Crystal record: CaAlNO (Pca21)

CaAlNO was modelled from ZnGaNO (Pca21) by replacing Zn by Ca, then replacing Ga by Al.

HSE06: hybrid DFT (VASP), gave the structure
r2SCAN: meta-GGA DFT (VASP), relaxed for itself
SevenNet-l3i5: machine-learned potential, relaxed for itself

Computing times, on virtual CPUs of a shared Intel Xeon server
Method | k-points | One run
HSE06 (VASP) | 3×3×3 | 6.3 min on 16 CPUs
r2SCAN (VASP) | 4×4×5 | 4 min on 2 CPUs
mBJ (VASP) | 4×4×5 | 11 min on 1 CPU
TASK (VASP) | 4×4×5 | 36 min on 1 CPU
HSE12 (VASP) | 2×2×3 | 5.5 min on 8 CPUs
HSE06+BSE (VASP) | 5×4×5 | 37 min on 16 CPUs
SevenNet-l3i5 | n/a | under 1 s on 1 CPU
One run is the wall time to compute the 16-atom cell from scratch, at fixed geometry with those k-points, plus any analysis of its bands, orbitals and charges, which differs between methods. Semilocal runs correct the energies, forces and stresses of HSE06 (VASP) for a coarse k-mesh, and a single run's time leaves them out. The time of a method with +BSE in its name includes its semilocal bands and screening, but not the run whose gap it borrows.

The HSE06 k-mesh is coarse, which can put its gap about 0.05 eV off.

The crystal is orthorhombic (Pca21). Its primitive cell in POSCAR format:
CaAlNO
1.0
5.8038 0 0
0 7.0538 0
0 0 5.1519
N O Ca Al
4 4 4 4
Direct
0.1218 0.5717 0.347
0.8782 0.4283 0.847
0.3782 0.5717 0.847
0.6218 0.4283 0.347
0.0341 0.1569 0.4458
0.9659 0.8431 0.9458
0.4659 0.1569 0.9458
0.5341 0.8431 0.4458
0.0663 0.1576 0.9781
0.9337 0.8424 0.4781
0.4337 0.1576 0.4781
0.5663 0.8424 0.9781
0.0861 0.5996 0.9913
0.9139 0.4004 0.4913
0.4139 0.5996 0.4913
0.5861 0.4004 0.9913

At 0 K, SevenNet-l3i5 finds no imaginary vibration in a supercell of 64 atoms.

Band gap (eV): HSE06 gives 3.54, r2SCAN gives 2.75
Formation energy (eV/atom): HSE06 gives −2.171, r2SCAN gives −2.336, SevenNet-l3i5 gives −2.098
Volume per atom (Å³): HSE06 gives 13.18, r2SCAN gives 13.19, SevenNet-l3i5 gives 13.42
Bulk modulus (GPa): SevenNet-l3i5 gives 119
Harmonic-mean electron mass (m_e): r2SCAN gives 0.391
Harmonic-mean hole mass (m_e): r2SCAN gives 1.63

In HSE06 the gap is direct; the valence edge is mainly N p; the conduction edge is mainly Ca s, O s and N s. Excitons were added by the Bethe-Salpeter equation (HSE06+BSE, in VASP), on r2SCAN bands moved rigidly to the gap of HSE06. The equation's k-mesh and limited bands can put its refractive index 5% off, or 10% near the absorption edge. HSE06's gap is often 1 to 3 eV too narrow in a wide-gap crystal, and about 1 eV in a thin film, which puts the excitons too low by as much, and an index up to 15% too high. In HSE06+BSE, the mean refractive index at 589 nm is 2.02.